Relaxed structures: Ag5Al

Films of Ag5Al with (010) faces were cut to different thicknesses. Each has the bulk's composition, and bare surfaces. The in-plane lattice was held at the bulk's, and all atoms relaxed.

Ag5Al (Cmmm), relaxed in SOGGA (VASP):
{"group": "Cmmm", "cell": {"a": 3.976, "b": 12.031, "c": 4.05}, "sites": [["Ag", "2a", 0, 0, 0], ["Ag", "4i", 0, 0.3343, 0], ["Ag", "4j", 0, 0.1627, 0.5], ["Al", "2c", 0, 0.5, 0.5]]}

Ag5Al (Cmmm), relaxed in LDA (our DFT code):
{"group": "Cmmm", "cell": {"a": 3.94, "b": 11.954, "c": 4.023}, "sites": [["Ag", "2a", 0, 0, 0], ["Ag", "4i", 0, 0.3341, 0], ["Ag", "4j", 0, 0.1624, 0.5], ["Al", "2c", 0, 0.5, 0.5]]}

Ag5Al (Cmmm), relaxed in r2SCAN+D4 (our DFT code):
{"group": "Cmmm", "cell": {"a": 4.038, "b": 12.079, "c": 4.094}, "sites": [["Ag", "2a", 0, 0, 0], ["Ag", "4i", 0, 0.3352, 0], ["Ag", "4j", 0, 0.1627, 0.5], ["Al", "2c", 0, 0.5, 0.5]]}

The (010) surface of Ag5Al (Cmmm), 6.0 Å film, relaxed in r2SCAN (our DFT code):
6
Lattice="4.1178 0 0 0 4.0365 0 0 0 17.0054" pbc="T T F"
Ag 0 0 6.556
Ag 2.059 2.018 6.571
Al 2.059 0 8.503
Ag 0 2.018 8.503
Ag 0 0 10.449
Ag 2.059 2.018 10.434

The (010) surface of Ag5Al (Cmmm), 6.0 Å film, relaxed in PBEsol (VASP):
6
Lattice="4.0711 0 0 0 3.9893 0 0 0 17.0054" pbc="T T F"
Ag 0 0 6.565
Ag 2.036 1.995 6.579
Al 2.036 0 8.503
Ag 0 1.995 8.503
Ag 0 0 10.44
Ag 2.036 1.995 10.426

The (010) surface of Ag5Al (Cmmm), 6.0 Å film, relaxed in SOGGA (VASP):
6
Lattice="4.0517 0 0 0 3.9784 0 0 0 17.0054" pbc="T T F"
Ag 0 0 6.572
Ag 2.026 1.989 6.584
Al 2.026 0 8.503
Ag 0 1.989 8.503
Ag 0 0 10.433
Ag 2.026 1.989 10.421

The (010) surface of Ag5Al (Cmmm), 6.0 Å film, relaxed in LDA (our DFT code):
6
Lattice="4.0224 0 0 0 3.9472 0 0 0 17.0054" pbc="T T F"
Ag 0 0 6.591
Ag 2.011 1.974 6.604
Al 2.011 0 8.503
Ag 0 1.974 8.503
Ag 0 0 10.415
Ag 2.011 1.974 10.401

The (010) surface of Ag5Al (Cmmm), 6.0 Å film, relaxed in r2SCAN+D4 (our DFT code):
6
Lattice="4.0979 0 0 0 4.0221 0 0 0 17.0054" pbc="T T F"
Ag 0 0 6.552
Ag 2.049 2.011 6.567
Al 2.049 0 8.503
Ag 0 2.011 8.503
Ag 2.049 2.011 10.439
Ag 0 0 10.453

The (010) surface of Ag5Al (Cmmm), 12.1 Å film, relaxed in r2SCAN (our DFT code):
12
Lattice="4.1178 0 0 0 4.0365 0 0 0 23.049" pbc="T T F"
Ag 0 0 6.561
Ag 2.059 2.018 6.576
Al 2.059 0 8.475
Ag 0 2.018 8.51
Ag 0 0 10.497
Ag 2.059 2.018 10.462
Ag 2.059 0 12.587
Ag 0 2.018 12.552
Ag 0 0 14.539
Al 2.059 2.018 14.574
Ag 2.059 0 16.472
Ag 0 2.018 16.488

The (010) surface of Ag5Al (Cmmm), 12.1 Å film, relaxed in PBEsol (VASP):
12
Lattice="4.0711 0 0 0 3.9893 0 0 0 23.049" pbc="T T F"
Ag 0 0 6.588
Ag 2.036 1.995 6.606
Al 2.036 0 8.503
Ag 0 1.995 8.53
Ag 0 0 10.51
Ag 2.036 1.995 10.471
Ag 0 1.995 12.539
Ag 2.036 0 12.578
Ag 0 0 14.519
Al 2.036 1.995 14.546
Ag 2.036 0 16.443
Ag 0 1.995 16.461

The (010) surface of Ag5Al (Cmmm), 12.1 Å film, relaxed in SOGGA (VASP):
12
Lattice="4.0517 0 0 0 3.9784 0 0 0 23.049" pbc="T T F"
Ag 0 0 6.611
Ag 2.026 1.989 6.629
Al 2.026 0 8.521
Ag 0 1.989 8.546
Ag 0 0 10.515
Ag 2.026 1.989 10.479
Ag 0 1.989 12.533
Ag 2.026 0 12.57
Ag 0 0 14.503
Al 2.026 1.989 14.528
Ag 2.026 0 16.42
Ag 0 1.989 16.438

The (010) surface of Ag5Al (Cmmm), 12.1 Å film, relaxed in LDA (our DFT code):
12
Lattice="4.0224 0 0 0 3.9472 0 0 0 23.049" pbc="T T F"
Ag 0 0 6.649
Ag 2.011 1.974 6.664
Al 2.011 0 8.533
Ag 0 1.974 8.568
Ag 0 0 10.523
Ag 2.011 1.974 10.483
Ag 0 1.974 12.526
Ag 2.011 0 12.565
Ag 0 0 14.481
Al 2.011 1.974 14.516
Ag 2.011 0 16.384
Ag 0 1.974 16.4

The (010) surface of Ag5Al (Cmmm), 12.1 Å film, relaxed in r2SCAN+D4 (our DFT code):
12
Lattice="4.0979 0 0 0 4.0221 0 0 0 23.049" pbc="T T F"
Ag 0 0 6.572
Ag 2.049 2.011 6.588
Al 2.049 0 8.49
Ag 0 2.011 8.523
Ag 0 0 10.502
Ag 2.049 2.011 10.469
Ag 0 2.011 12.547
Ag 2.049 0 12.58
Ag 0 0 14.526
Al 2.049 2.011 14.559
Ag 2.049 0 16.461
Ag 0 2.011 16.477

The (010) surface of Ag5Al (Cmmm), 18.1 Å film, relaxed in r2SCAN (our DFT code):
18
Lattice="4.1178 0 0 0 4.0365 0 0 0 29.0925" pbc="T T F"
Ag 0 0 6.53
Ag 2.059 2.018 6.546
Al 2.059 0 8.447
Ag 0 2.018 8.485
Ag 2.059 2.018 10.44
Ag 0 0 10.472
Ag 0 2.018 12.54
Ag 2.059 0 12.574
Ag 0 0 14.546
Al 2.059 2.018 14.546
Ag 2.059 0 16.518
Ag 0 2.018 16.553
Ag 0 0 18.62
Ag 2.059 2.018 18.653
Al 2.059 0 20.646
Ag 0 2.018 20.607
Ag 2.059 2.018 22.546
Ag 0 0 22.563

The (010) surface of Ag5Al (Cmmm), 18.1 Å film, relaxed in PBEsol (VASP):
18
Lattice="4.0711 0 0 0 3.9893 0 0 0 29.0925" pbc="T T F"
Ag 0 0 6.579
Ag 2.036 1.995 6.602
Al 2.036 0 8.498
Ag 0 1.995 8.527
Ag 0 0 10.507
Ag 2.036 1.995 10.471
Ag 0 1.995 12.549
Ag 2.036 0 12.586
Ag 0 0 14.546
Al 2.036 1.995 14.546
Ag 2.036 0 16.507
Ag 0 1.995 16.543
Ag 0 0 18.586
Ag 2.036 1.995 18.621
Al 2.036 0 20.595
Ag 0 1.995 20.565
Ag 0 0 22.513
Ag 2.036 1.995 22.491

The (010) surface of Ag5Al (Cmmm), 18.1 Å film, relaxed in SOGGA (VASP):
18
Lattice="4.0517 0 0 0 3.9784 0 0 0 29.0925" pbc="T T F"
Ag 0 0 6.616
Ag 2.026 1.989 6.635
Al 2.026 0 8.53
Ag 0 1.989 8.555
Ag 0 0 10.527
Ag 2.026 1.989 10.494
Ag 2.026 0 12.593
Ag 0 1.989 12.559
Ag 0 0 14.546
Al 2.026 1.989 14.546
Ag 2.026 0 16.5
Ag 0 1.989 16.534
Ag 0 0 18.566
Ag 2.026 1.989 18.599
Ag 0 1.989 20.538
Al 2.026 0 20.562
Ag 0 0 22.476
Ag 2.026 1.989 22.457

The (010) surface of Ag5Al (Cmmm), 18.1 Å film, relaxed in LDA (our DFT code):
18
Lattice="4.0224 0 0 0 3.9472 0 0 0 29.0925" pbc="T T F"
Ag 0 0 6.68
Ag 2.011 1.974 6.7
Al 2.011 0 8.566
Ag 0 1.974 8.603
Ag 2.011 1.974 10.522
Ag 0 0 10.558
Ag 2.011 0 12.61
Ag 0 1.974 12.573
Ag 0 0 14.546
Al 2.011 1.974 14.546
Ag 2.011 0 16.482
Ag 0 1.974 16.52
Ag 0 0 18.534
Ag 2.011 1.974 18.571
Al 2.011 0 20.526
Ag 0 1.974 20.49
Ag 0 0 22.413
Ag 2.011 1.974 22.392

The (010) surface of Ag5Al (Cmmm), 18.1 Å film, relaxed in r2SCAN+D4 (our DFT code):
18
Lattice="4.0979 0 0 0 4.0221 0 0 0 29.0925" pbc="T T F"
Ag 0 0 6.558
Ag 2.049 2.011 6.576
Al 2.049 0 8.478
Ag 0 2.011 8.515
Ag 0 0 10.495
Ag 2.049 2.011 10.464
Ag 2.049 0 12.584
Ag 0 2.011 12.552
Ag 0 0 14.546
Al 2.049 2.011 14.546
Ag 2.049 0 16.509
Ag 0 2.011 16.541
Ag 0 0 18.598
Ag 2.049 2.011 18.629
Al 2.049 0 20.614
Ag 0 2.011 20.578
Ag 0 0 22.535
Ag 2.049 2.011 22.517
